Relaxed structures: RuCu3Al8

One point defect at a time was put into RuCu3Al8: Al vacancy (next to 11 Al and 4 Cu); Ru-on-Cu antisite (site 1 of 3); Cu vacancy (site 3 of 3). The perfect cell has 36 atoms. Its lattice was held, and the atoms relaxed.

RuCu3Al8 (C222), relaxed in r2SCAN (VASP):
{"group": "C222", "cell": {"a": 4.902, "b": 8.438, "c": 8.543}, "sites": [["Al", "4k", 0.25, 0.25, 0.5889], ["Al", "4k", 0.25, 0.25, 0.9105], ["Al", "8l", 0.2418, 0.413, 0.2484], ["Cu", "2a", 0, 0, 0], ["Cu", "2c", 0, 0.5, 0.5], ["Cu", "2d", 0, 0, 0.5], ["Ru", "2b", 0, 0.5, 0]]}

RuCu3Al8 (C222), relaxed in PBEsol (GPAW):
{"group": "C222", "cell": {"a": 4.913, "b": 8.469, "c": 8.557}, "sites": [["Al", "4k", 0.25, 0.25, 0.5899], ["Al", "4k", 0.25, 0.25, 0.9107], ["Al", "8l", 0.2414, 0.4119, 0.248], ["Cu", "2a", 0, 0, 0], ["Cu", "2c", 0, 0.5, 0.5], ["Cu", "2d", 0, 0, 0.5], ["Ru", "2b", 0, 0.5, 0]]}

A neutral Al vacancy (next to 11 Al and 4 Cu) in RuCu3Al8 (C222), 36-atom cell, relaxed in r2SCAN (VASP):
35
Lattice="0 -8.4381 0 -7.3526 4.2191 0 0 0 -8.5427" pbc="T T T"
Cu -0.005 -8.426 -8.537
Cu -4.896 -0.012 -8.537
Ru -2.451 0 -8.501
Al -1.26 -6.319 -7.753
Al -3.642 -2.119 -7.753
Al -6.127 2.11 -7.831
Al -3.704 -4.935 -6.449
Al -6.067 -3.513 -6.397
Al -1.197 -3.503 -6.449
Al -6.187 -0.706 -6.397
Al -1.26 -0.734 -6.396
Al -3.641 0.734 -6.396
Al -6.127 2.11 -5.06
Al -1.152 -6.31 -4.933
Al -3.749 -2.129 -4.933
Cu -4.896 -4.278 -4.283
Cu -7.335 -4.207 -4.255
Cu -2.451 -4.219 -4.29
Cu -0.006 -4.16 -4.283
Cu -4.919 -0.012 -4.255
Cu -2.451 0 -4.287
Al -1.238 -2.093 -3.528
Al -3.663 2.093 -3.528
Al -1.198 -4.962 -2.169
Al -3.704 -3.476 -2.169
Al -3.612 -0.716 -2.121
Al -6.156 0.723 -2.143
Al -1.29 0.716 -2.121
Al -6.098 3.496 -2.143
Al -1.228 -2.103 -0.787
Al -3.673 2.103 -0.787
Al -6.127 -2.11 -0.675
Ru -4.901 -4.191 -0.039
Cu -2.451 -4.219 -0.047
Ru -0.001 -4.248 -0.039

A neutral Al vacancy (next to 11 Al and 4 Cu) in RuCu3Al8 (C222), 36-atom cell, relaxed in PBEsol (GPAW):
35
Lattice="0 -8.4687 0 -7.3698 4.2343 0 0 0 -8.5573" pbc="T T T"
Cu -0.003 -8.457 -8.545
Cu -4.91 -0.011 -8.545
Ru -2.457 0 -8.524
Al -1.255 -6.345 -7.771
Al -3.658 -2.124 -7.771
Al -6.141 2.117 -7.838
Al -3.714 -4.968 -6.461
Al -1.199 -3.5 -6.461
Al -6.08 -3.514 -6.406
Al -6.203 -0.72 -6.406
Al -1.269 -0.748 -6.413
Al -3.644 0.748 -6.413
Al -6.141 2.117 -5.073
Al -1.141 -6.335 -4.948
Al -3.772 -2.134 -4.948
Cu -4.906 -4.297 -4.29
Cu -7.353 -4.23 -4.26
Cu -2.457 -4.234 -4.297
Cu -0.007 -4.172 -4.29
Cu -4.93 -0.004 -4.26
Cu -2.457 0 -4.294
Al -1.244 -2.102 -3.527
Al -3.669 2.102 -3.527
Al -1.191 -4.991 -2.166
Al -3.722 -3.478 -2.166
Al -3.627 -0.73 -2.121
Al -6.172 0.726 -2.142
Al -1.287 0.73 -2.121
Al -6.111 3.508 -2.142
Al -1.23 -2.112 -0.78
Al -3.684 2.112 -0.78
Al -6.141 -2.117 -0.726
Ru 0 -4.262 -0.033
Ru -4.913 -4.207 -0.033
Cu -2.457 -4.234 -0.043

A neutral Ru-on-Cu antisite (site 1 of 3) in RuCu3Al8 (C222), 36-atom cell, relaxed in r2SCAN (VASP):
{"group": "C222", "cell": {"a": 8.438, "b": 14.705, "c": 8.543}, "sites": [["Al", "4k", 0.25, 0.25, 0.5903], ["Al", "4k", 0.25, 0.25, 0.9098], ["Al", "8l", 0.0841, 0.4187, 0.7496], ["Al", "8l", 0.0882, 0.2473, 0.2492], ["Al", "8l", 0.0897, 0.0846, 0.7505], ["Al", "8l", 0.2479, 0.4149, 0.4134], ["Al", "8l", 0.2489, 0.4182, 0.0913], ["Cu", "2c", 0, 0.5, 0.5], ["Cu", "2d", 0, 0, 0.5], ["Cu", "4g", 0, 0.3344, 0], ["Cu", "4h", 0, 0.1654, 0.5], ["Cu", "4h", 0, 0.3319, 0.5], ["Ru", "2a", 0, 0, 0], ["Ru", "2b", 0, 0.5, 0], ["Ru", "4g", 0, 0.1698, 0]]}

A neutral Ru-on-Cu antisite (site 1 of 3) in RuCu3Al8 (C222), 36-atom cell, relaxed in PBEsol (GPAW):
{"group": "C222", "cell": {"a": 8.469, "b": 14.74, "c": 8.557}, "sites": [["Al", "4k", 0.25, 0.25, 0.5911], ["Al", "4k", 0.25, 0.25, 0.9103], ["Al", "8l", 0.0857, 0.419, 0.7501], ["Al", "8l", 0.0888, 0.2472, 0.2487], ["Al", "8l", 0.0898, 0.0845, 0.7517], ["Al", "8l", 0.248, 0.4149, 0.412], ["Al", "8l", 0.2496, 0.4183, 0.0903], ["Cu", "2c", 0, 0.5, 0.5], ["Cu", "2d", 0, 0, 0.5], ["Cu", "4g", 0, 0.3347, 0], ["Cu", "4h", 0, 0.1652, 0.5], ["Cu", "4h", 0, 0.3319, 0.5], ["Ru", "2a", 0, 0, 0], ["Ru", "2b", 0, 0.5, 0], ["Ru", "4g", 0, 0.17, 0]]}

A neutral Cu vacancy (site 3 of 3) in RuCu3Al8 (C222), 36-atom cell, relaxed in r2SCAN (VASP):
{"group": "C222", "cell": {"a": 8.438, "b": 14.705, "c": 8.543}, "sites": [["Al", "4k", 0.25, 0.25, 0.0935], ["Al", "4k", 0.25, 0.25, 0.415], ["Al", "8l", 0.0837, 0.0817, 0.2511], ["Al", "8l", 0.0869, 0.4135, 0.2492], ["Al", "8l", 0.0875, 0.252, 0.75], ["Al", "8l", 0.2459, 0.0829, 0.5844], ["Al", "8l", 0.2494, 0.0837, 0.9113], ["Cu", "2b", 0, 0.5, 0], ["Cu", "2c", 0, 0.5, 0.5], ["Cu", "4g", 0, 0.1671, 0], ["Cu", "4h", 0, 0.1623, 0.5], ["Cu", "4h", 0, 0.3325, 0.5], ["Ru", "2a", 0, 0, 0], ["Ru", "4g", 0, 0.3333, 0]]}

A neutral Cu vacancy (site 3 of 3) in RuCu3Al8 (C222), 36-atom cell, relaxed in PBEsol (GPAW):
{"group": "C222", "cell": {"a": 8.469, "b": 14.74, "c": 8.557}, "sites": [["Al", "4k", 0.25, 0.25, 0.0925], ["Al", "4k", 0.25, 0.25, 0.414], ["Al", "8l", 0.0848, 0.0813, 0.251], ["Al", "8l", 0.0875, 0.4134, 0.2488], ["Al", "8l", 0.0886, 0.2523, 0.7505], ["Al", "8l", 0.2453, 0.0825, 0.585], ["Al", "8l", 0.2494, 0.0836, 0.9115], ["Cu", "2b", 0, 0.5, 0], ["Cu", "2c", 0, 0.5, 0.5], ["Cu", "4g", 0, 0.167, 0], ["Cu", "4h", 0, 0.1626, 0.5], ["Cu", "4h", 0, 0.3327, 0.5], ["Ru", "2a", 0, 0, 0], ["Ru", "4g", 0, 0.3332, 0]]}
